Relaxed structures: GeSi2O6

In GeSi2O6, every Ge atom was replaced by C or Sn. Each began in the structure of GeSi2O6, and the atoms and the lattice relaxed within its symmetry.

SnSi2O6 (C2), relaxed in LDA (VASP):
{"group": "C2", "cell": {"a": 9.034, "b": 4.77, "c": 5.611, "beta": 90.62}, "sites": [["O", "4c", 0.0641, 0.316, 0.7427], ["O", "4c", 0.1551, 0.7871, 0.1291], ["O", "4c", 0.2253, 0.8954, 0.5833], ["Si", "4c", 0.227, 0.225, 0.6562], ["Sn", "2a", 0, 0.5529, 0]]}

SnSi2O6 (C2), held on the lattice of GeSi2O6, relaxed in LDA (VASP):
{"group": "C2", "cell": {"a": 8.521, "b": 4.848, "c": 5.449, "beta": 90.61}, "sites": [["O", "4c", 0.0444, 0.3141, 0.7304], ["O", "4c", 0.1671, 0.7906, 0.1162], ["O", "4c", 0.2179, 0.8953, 0.5835], ["Si", "4c", 0.2182, 0.2213, 0.6515], ["Sn", "2a", 0, 0.5575, 0]]}
